Relaxed structures: La5Zn2Sn

One point defect at a time was put into La5Zn2Sn: Sn-on-Zn antisite; La vacancy (14-fold site); La interstitial. The perfect cell has 32 atoms. Its lattice was held, and the atoms relaxed.

A neutral Sn-on-Zn antisite in La5Zn2Sn (I4/mcm), 32-atom cell, relaxed in r2SCAN:
{"group": "Amm2", "cell": {"a": 13.262, "b": 12.185, "c": 12.185}, "sites": [["La", "4c", 0.1468, 0, 0.6612], ["La", "4c", 0.1539, 0, 0.3378], ["La", "4c", 0.3554, 0, 0.8427], ["La", "4c", 0.3587, 0, 0.1536], ["La", "4d", 0, 0.2441, 0.7503], ["La", "4e", 0.5, 0.2465, 0.2554], ["La", "8f", 0.1557, 0.1697, 0.9974], ["La", "8f", 0.3584, 0.1542, 0.5044], ["Sn", "2a", 0, 0, 0.126], ["Sn", "8f", 0.2509, 0.249, 0.2485], ["Zn", "2a", 0, 0, 0.8749], ["Zn", "2b", 0.5, 0, 0.36], ["Zn", "2b", 0.5, 0, 0.6451], ["Zn", "4d", 0, 0.1287, 0.4958], ["Zn", "4e", 0.5, 0.1407, 0.9995]]}

A neutral Sn-on-Zn antisite in La5Zn2Sn (I4/mcm), 32-atom cell, relaxed in PBEsol:
{"group": "Amm2", "cell": {"a": 13.012, "b": 11.936, "c": 11.936}, "sites": [["La", "4c", 0.1441, 0, 0.6627], ["La", "4c", 0.1522, 0, 0.3348], ["La", "4c", 0.3541, 0, 0.8382], ["La", "4c", 0.3576, 0, 0.1601], ["La", "4d", 0, 0.2403, 0.7456], ["La", "4e", 0.5, 0.2467, 0.2591], ["La", "8f", 0.1626, 0.1683, 0.9972], ["La", "8f", 0.3528, 0.1573, 0.505], ["Sn", "2a", 0, 0, 0.121], ["Sn", "8f", 0.2509, 0.2484, 0.2486], ["Zn", "2a", 0, 0, 0.8794], ["Zn", "2b", 0.5, 0, 0.3701], ["Zn", "2b", 0.5, 0, 0.6371], ["Zn", "4d", 0, 0.133, 0.4934], ["Zn", "4e", 0.5, 0.1365, 0.0006]]}

A neutral La vacancy (14-fold site) in La5Zn2Sn (I4/mcm), 32-atom cell, relaxed in r2SCAN:
{"group": "P4/m", "cell": {"a": 8.616, "c": 13.262}, "sites": [["La", "1b", 0, 0, 0.5], ["La", "1c", 0.5, 0.5, 0], ["La", "1d", 0.5, 0.5, 0.5], ["La", "8l", 0.1583, 0.3462, 0.3547], ["La", "8l", 0.1658, 0.6886, 0.1458], ["Sn", "2g", 0, 0, 0.2515], ["Sn", "2h", 0.5, 0.5, 0.2477], ["Zn", "4j", 0.1217, 0.4042, 0], ["Zn", "4k", 0.1384, 0.6406, 0.5]]}

A neutral La vacancy (14-fold site) in La5Zn2Sn (I4/mcm), 32-atom cell, relaxed in PBEsol:
{"group": "P4/m", "cell": {"a": 8.44, "c": 13.012}, "sites": [["La", "1b", 0, 0, 0.5], ["La", "1c", 0.5, 0.5, 0], ["La", "1d", 0.5, 0.5, 0.5], ["La", "8l", 0.1611, 0.3435, 0.3513], ["La", "8l", 0.1642, 0.6855, 0.1458], ["Sn", "2g", 0, 0, 0.2507], ["Sn", "2h", 0.5, 0.5, 0.2475], ["Zn", "4j", 0.1245, 0.3971, 0], ["Zn", "4k", 0.1335, 0.6359, 0.5]]}

A neutral La interstitial in La5Zn2Sn (I4/mcm), 32-atom cell, relaxed in r2SCAN (doubtful: the result may have an error that comes from the set-up or the analysis):
33
Lattice="0 8.6162 0 8.6162 0 0 0 0 -13.2623" pbc="T T T"
Zn 7.741 3.516 -13.231
Zn 1.018 5.409 -13.059
La 1.934 2.792 -11.566
La 7.017 6.325 -11.566
La 5.59 1.365 -11.497
La 2.828 7.219 -11.292
La 8.194 3.969 -10.181
Sn 8.563 0.285 -9.942
Sn 4.51 4.338 -9.942
La 1.417 5.808 -8.734
La 2.806 1.547 -8.56
La 5.772 7.198 -8.56
La 6.677 2.452 -8.012
Zn 0.843 3.265 -6.893
Zn 7.49 5.234 -6.893
La 3.957 4.669 -6.562
La 0.278 8.348 -6.562
Zn 3.298 7.69 -6.519
Zn 5.144 0.919 -6.076
La 1.228 5.619 -4.844
La 2.6 1.647 -4.735
La 5.872 6.991 -4.735
La 7.104 2.879 -4.649
Sn 8.57 0.053 -3.321
Sn 4.278 4.345 -3.321
La 5.674 1.449 -2.207
La 1.541 3.027 -2.004
La 7.252 5.932 -2.004
La 2.681 7.072 -2.007
Zn 3.266 0.961 -0.358
Zn 5.186 7.657 -0.358
La 8.594 0.574 -0.022
La 4.799 4.369 -0.022

A neutral La interstitial in La5Zn2Sn (I4/mcm), 32-atom cell, relaxed in PBEsol (doubtful: the result may have an error that comes from the set-up or the analysis):
33
Lattice="0 8.4399 0 8.4399 0 0 0 0 -13.0125" pbc="T T T"
Zn 7.559 3.42 -12.95
Zn 1.002 5.303 -12.797
La 5.499 1.36 -11.295
La 1.895 2.714 -11.323
La 6.852 6.197 -11.323
La 2.796 7.097 -11.088
La 8.033 3.895 -9.938
Sn 8.402 0.284 -9.749
Sn 4.422 4.263 -9.749
La 1.454 5.755 -8.59
La 2.784 1.512 -8.414
La 5.651 7.086 -8.414
La 6.495 2.356 -7.87
Zn 0.823 3.202 -6.812
Zn 7.341 5.124 -6.812
La 3.874 4.551 -6.442
Zn 3.229 7.53 -6.37
La 0.249 8.175 -6.442
Zn 5.034 0.896 -5.897
La 1.218 5.519 -4.757
La 2.517 1.627 -4.615
La 5.765 6.819 -4.615
La 6.984 2.846 -4.548
Sn 8.384 0.049 -3.257
Sn 4.188 4.245 -3.257
La 5.575 1.437 -2.189
La 1.474 2.975 -1.966
La 7.114 5.775 -1.966
La 2.622 6.924 -2.028
Zn 3.188 0.946 -0.382
Zn 5.085 7.489 -0.382
La 8.41 0.516 -0.02
La 4.654 4.272 -0.02
